Relaxed structures: PdAg7

In PdAg7, every Ag atom was replaced by Cu, Cd or Hg. Each began in the structure of PdAg7, and the atoms and the lattice relaxed within its symmetry.

PdHg7 (Pmm2), held on the lattice of PdAg7, relaxed in PBEsol (GPAW):
{"group": "Pmm2", "cell": {"a": 2.851, "b": 4.676, "c": 9.832}, "sites": [["Hg", "1a", 0, 0, 0.155], ["Hg", "1a", 0, 0, 0.6794], ["Hg", "1b", 0, 0.5, 0.3303], ["Hg", "1b", 0, 0.5, 0.8384], ["Hg", "1c", 0.5, 0, 0.4171], ["Hg", "1d", 0.5, 0.5, 0.078], ["Hg", "1d", 0.5, 0.5, 0.5848], ["Pd", "1c", 0.5, 0, 0.917]]}
